Relaxed structures: LiInO2

The crystal structure of LiInO2 at 4 GPa was changed from P-6m2 to P63/mmc, P3m1 or Pna21. The composition was held, and the atoms and the lattice relaxed at 4 GPa within each structure's symmetry.

LiInO2 (P63/mmc), at 4 GPa, relaxed in PBE (VASP):
{"group": "P6_3/mmc", "cell": {"a": 3.284, "c": 11.507}, "sites": [["In", "2a", 0, 0, 0], ["Li", "2c", "1/3", "2/3", 0.25], ["O", "4f", "1/3", "2/3", 0.0976]]}

LiInO2 (Pna21), at 4 GPa, relaxed in PBE (VASP):
{"group": "Pna2_1", "cell": {"a": 5.887, "b": 6.592, "c": 5.192}, "sites": [["In", "4a", 0.1052, 0.1246, 0.9952], ["Li", "4a", 0.0808, 0.6254, 0.998], ["O", "4a", 0.0644, 0.6175, 0.3704], ["O", "4a", 0.0897, 0.1288, 0.3992]]}
